Relaxed structures: CsO2Cl

In CsO2Cl, every Cs atom was replaced by K or Rb. Each began in the structure of CsO2Cl, and the atoms and the lattice relaxed within its symmetry.

CsO2Cl (Cmcm), relaxed in AM05 (VASP):
{"group": "Cmcm", "cell": {"a": 6.553, "b": 7.028, "c": 8.529}, "sites": [["Cl", "4c", 0, 0.4535, 0.75], ["Cs", "4a", 0, 0, 0], ["O", "8g", 0.1969, 0.3254, 0.75]]}

CsO2Cl (Cmcm), relaxed in r2SCAN+D4 (our DFT code):
{"group": "Cmcm", "cell": {"a": 6.566, "b": 6.557, "c": 8.415}, "sites": [["Cl", "4c", 0, 0.4703, 0.75], ["Cs", "4a", 0, 0, 0], ["O", "8g", 0.195, 0.3314, 0.75]]}

CsO2Cl (Cmcm), relaxed in MS1 (VASP):
{"group": "Cmcm", "cell": {"a": 6.632, "b": 6.916, "c": 8.564}, "sites": [["Cl", "4c", 0, 0.4586, 0.75], ["Cs", "4a", 0, 0, 0], ["O", "8g", 0.1956, 0.326, 0.75]]}

CsO2Cl (Cmcm), relaxed in LDA (CP2K):
{"group": "Cmcm", "cell": {"a": 6.374, "b": 6.322, "c": 8.26}, "sites": [["Cl", "4c", 0, 0.471, 0.75], ["Cs", "4a", 0, 0, 0], ["O", "8g", 0.2023, 0.327, 0.75]]}

KO2Cl (Cmcm), relaxed in AM05 (VASP):
{"group": "Cmcm", "cell": {"a": 6.134, "b": 6.548, "c": 7.537}, "sites": [["Cl", "4c", 0, 0.466, 0.75], ["K", "4a", 0, 0, 0], ["O", "8g", 0.209, 0.3264, 0.75]]}

KO2Cl (Cmcm), relaxed in MS1 (VASP):
{"group": "Cmcm", "cell": {"a": 6.177, "b": 6.508, "c": 7.49}, "sites": [["Cl", "4c", 0, 0.4634, 0.75], ["K", "4a", 0, 0, 0], ["O", "8g", 0.2085, 0.3203, 0.75]]}

KO2Cl (Cmcm), relaxed in LDA (CP2K):
{"group": "Cmcm", "cell": {"a": 5.973, "b": 6.097, "c": 7.111}, "sites": [["Cl", "4c", 0, 0.4716, 0.75], ["K", "4a", 0, 0, 0], ["O", "8g", 0.2141, 0.3191, 0.75]]}

RbO2Cl (Cmcm), relaxed in r2SCAN (our DFT code):
{"group": "Cmcm", "cell": {"a": 6.351, "b": 6.461, "c": 7.811}, "sites": [["Cl", "4c", 0, 0.4664, 0.75], ["O", "8g", 0.2011, 0.3243, 0.75], ["Rb", "4a", 0, 0, 0]]}

RbO2Cl (Cmcm), relaxed in AM05 (VASP):
{"group": "Cmcm", "cell": {"a": 6.329, "b": 6.742, "c": 7.974}, "sites": [["Cl", "4c", 0, 0.4584, 0.75], ["O", "8g", 0.2031, 0.3237, 0.75], ["Rb", "4a", 0, 0, 0]]}

RbO2Cl (Cmcm), relaxed in r2SCAN+D4 (our DFT code):
{"group": "Cmcm", "cell": {"a": 6.351, "b": 6.394, "c": 7.741}, "sites": [["Cl", "4c", 0, 0.4694, 0.75], ["O", "8g", 0.2008, 0.3256, 0.75], ["Rb", "4a", 0, 0, 0]]}

RbO2Cl (Cmcm), relaxed in MS1 (VASP):
{"group": "Cmcm", "cell": {"a": 6.383, "b": 6.682, "c": 7.962}, "sites": [["Cl", "4c", 0, 0.4592, 0.75], ["O", "8g", 0.2025, 0.3208, 0.75], ["Rb", "4a", 0, 0, 0]]}

RbO2Cl (Cmcm), relaxed in LDA (CP2K):
{"group": "Cmcm", "cell": {"a": 6.172, "b": 6.19, "c": 7.609}, "sites": [["Cl", "4c", 0, 0.4689, 0.75], ["O", "8g", 0.2077, 0.3199, 0.75], ["Rb", "4a", 0, 0, 0]]}

RbO2Cl (Cmcm), held on the lattice of CsO2Cl, relaxed in r2SCAN (our DFT code):
{"group": "Cmcm", "cell": {"a": 6.571, "b": 6.64, "c": 8.473}, "sites": [["Cl", "4c", 0, 0.4629, 0.75], ["O", "8g", 0.1959, 0.3259, 0.75], ["Rb", "4a", 0, 0, 0]]}

RbO2Cl (Cmcm), held on the lattice of CsO2Cl, relaxed in PBEsol (our DFT code):
{"group": "Cmcm", "cell": {"a": 6.463, "b": 6.704, "c": 8.414}, "sites": [["Cl", "4c", 0, 0.4623, 0.75], ["O", "8g", 0.2002, 0.3272, 0.75], ["Rb", "4a", 0, 0, 0]]}

RbO2Cl (Cmcm), held on the lattice of CsO2Cl, relaxed in AM05 (VASP):
{"group": "Cmcm", "cell": {"a": 6.556, "b": 7.025, "c": 8.529}, "sites": [["Cl", "4c", 0, 0.4599, 0.75], ["O", "8g", 0.1976, 0.332, 0.75], ["Rb", "4a", 0, 0, 0]]}

RbO2Cl (Cmcm), held on the lattice of CsO2Cl, relaxed in MS1 (VASP):
{"group": "Cmcm", "cell": {"a": 6.634, "b": 6.914, "c": 8.563}, "sites": [["Cl", "4c", 0, 0.4567, 0.75], ["O", "8g", 0.1964, 0.3242, 0.75], ["Rb", "4a", 0, 0, 0]]}

RbO2Cl (Cmcm), held on the lattice of CsO2Cl, relaxed in LDA (CP2K):
{"group": "Cmcm", "cell": {"a": 6.376, "b": 6.321, "c": 8.26}, "sites": [["Cl", "4c", 0, 0.4713, 0.75], ["O", "8g", 0.2031, 0.3274, 0.75], ["Rb", "4a", 0, 0, 0]]}
